Computed properties of Ag2Co7Sn3 (P3m1)

This crystal was modelled from Ag2Cu7Sn3 (P3m1; itself made from Cu3Sn by substitution) by replacing Cu by Co.

How was it computed?
PBEsol: plane-wave DFT (VASP), gave the structure
MACE-MPA-0: machine-learned potential, relaxed for itself

Computing times, on virtual CPUs of a shared server
Method | k-points | One run
PBEsol (VASP) | 8×8×3 | 3.2 min on 6 CPUs
MACE-MPA-0 | n/a | under 1 s on 1 CPU
One run is the wall time to compute the 12-atom cell from scratch, at fixed geometry with those k-points, plus any analysis of its bands, orbitals and charges, which differs between methods.

A machine-learned potential finds that this structure, once disturbed, distorts and gains at least 32 meV per atom. The spins were started parallel, and another order may lie lower.

Where are the atoms?
data_Ag2Co7Sn3
_symmetry_space_group_name_H-M 'P3m1'
_symmetry_Int_Tables_number 156
_cell_length_a 4.208
_cell_length_b 4.208
_cell_length_c 10.841
_cell_angle_alpha 90
_cell_angle_beta 90
_cell_angle_gamma 120
loop_
_atom_site_label
_atom_site_fract_x
_atom_site_fract_y
_atom_site_fract_z
Co1 0.3333 0.6667 0.8253
Co2 0 0 0.7464
Co3 0.6667 0.3333 0.9005
Co4 0 0 0.515
Co5 0.6667 0.3333 0.4443
Co6 0.3333 0.6667 0.5978
Co7 0.3333 0.6667 0.0438
Ag1 0.6667 0.3333 0.1507
Ag2 0 0 0.2565
Sn1 0 0 0.9824
Sn2 0.6667 0.3333 0.672
Sn3 0.3333 0.6667 0.3652

What does the calculation predict?
Method | Formation energy (eV/atom) | Spin moment per atom (μB) | Volume per atom (Å³) | Bulk modulus (GPa)
PBEsol | 0.147 | 0.68 | 13.85 | n/a
MACE-MPA-0 | 0.172 | n/a | 14.61 | 110

It has no band gap in PBEsol, and the states at the Fermi level are mainly Co d.

What is known of its stability?
At 0 K, MACE-MPA-0 finds it unstable, with imaginary vibration in a supercell of 48 atoms (down to 34i cm⁻¹). In PBEsol it is unstable against its elements.